Ti3GeSi5 (I4mm)

This crystal was derived from W3GeSi5 (I4mm; itself made from WSi2 by substitution) by replacing W by Ti.

Method
VASP relaxed the cell in r2SCAN, with PBE PAW potentials (Si, Ti_sv, Ge_d), a 500 eV cutoff, Gaussian smearing of 0.1 eV. A copy was also relaxed with PBEsol (VASP) and the machine-learned potential SevenNet-l3i5.

Computing times, on virtual CPUs of a shared Intel Xeon server
Method | k-points | One run
r2SCAN (VASP) | 9×9×9 | 4.7 min on 2 CPUs
PBEsol (VASP) | 9×9×9 | 3.5 min on 1 CPU
MVS (VASP) | 9×9×9 | 4 min on 2 CPUs
r2SCAN+rVV10 (VASP) | 9×9×9 | 7.3 min on 1 CPU
SevenNet-l3i5 | n/a | under 1 s on 1 CPU
One run is the wall time to compute the 9-atom cell from scratch, at fixed geometry with those k-points, plus any analysis of its bands, orbitals and charges, which differs between methods.

A machine-learned potential finds that this structure, once disturbed, distorts and gains at least 15 meV per atom. The density of states is a broadened average over interpolated bands, and can be 20% or more from the value at the Fermi level itself.

Structure
Tetragonal, I4mm (No. 107), with a = 3.217 Å, c = 25.143 Å
Si 2a (0, 0, 0.1054), 2a (0, 0, 0.7823), 2a (0, 0, 0.8910), 2a (0, 0, 0.4415), 2a (0, 0, 0.5561)
Ge 2a (0, 0, 0.2251)
Ti 2a (0, 0, 0.9991), 2a (0, 0, 0.6642), 2a (0, 0, 0.3352)

Stability
At 0 K, SevenNet-l3i5 finds almost no stiffness against one strain.

Properties
Method | Formation energy (eV/atom) | Volume per atom (Å³) | Density of states at E_F (states/eV per atom)
r2SCAN | −0.284 | 14.45 | 0.69
PBEsol | −0.442 | 14.25 | 0.78
SevenNet-l3i5 | −0.374 | 14.64 | n/a

It has no band gap in r2SCAN, and the states at the Fermi level are mainly Ti d.